Relaxed structures: Pb3SeTe2

One point defect at a time was put into Pb3SeTe2: Pb-on-Te antisite; Pb vacancy (next to 3 Se and 3 Te). The perfect cell has 24 atoms. Its lattice was held, and the atoms relaxed.

A neutral Pb-on-Te antisite in Pb3SeTe2 (P-3m1), 24-atom cell, spin-polarized, relaxed in PBE (GPAW):
{"group": "P3m1", "cell": {"a": 9.102, "c": 11.162}, "sites": [["Pb", "1a", 0, 0, 0.1585], ["Pb", "1a", 0, 0, 0.6701], ["Pb", "1b", "1/3", "2/3", 0.8485], ["Pb", "1c", "2/3", "1/3", 0.5042], ["Pb", "3d", 0.1667, 0.3334, 0.5023], ["Pb", "3d", 0.3279, 0.164, 0.852], ["Pb", "3d", 0.5013, 0.0026, 0.1537], ["Se", "1c", "2/3", "1/3", 0.9954], ["Se", "3d", 0.1675, 0.3349, 0.9983], ["Te", "1b", "1/3", "2/3", 0.3245], ["Te", "3d", 0.001, 0.5005, 0.6699], ["Te", "3d", 0.3349, 0.1675, 0.3234]]}

A neutral Pb vacancy (next to 3 Se and 3 Te) in Pb3SeTe2 (P-3m1), 24-atom cell, relaxed in PBE (GPAW):
{"group": "P3m1", "cell": {"a": 9.102, "c": 11.162}, "sites": [["Pb", "1b", "1/3", "2/3", 0.8499], ["Pb", "1c", "2/3", "1/3", 0.4812], ["Pb", "3d", 0.006, 0.503, 0.1506], ["Pb", "3d", 0.1649, 0.3297, 0.4984], ["Pb", "3d", 0.3344, 0.1672, 0.8482], ["Se", "1c", "2/3", "1/3", 0.0044], ["Se", "3d", 0.1755, 0.3509, 0.9996], ["Te", "1a", 0, 0, 0.6781], ["Te", "1b", "1/3", "2/3", 0.3311], ["Te", "3d", 0.3284, 0.1642, 0.3294], ["Te", "3d", 0.5035, 0.0071, 0.6747]]}
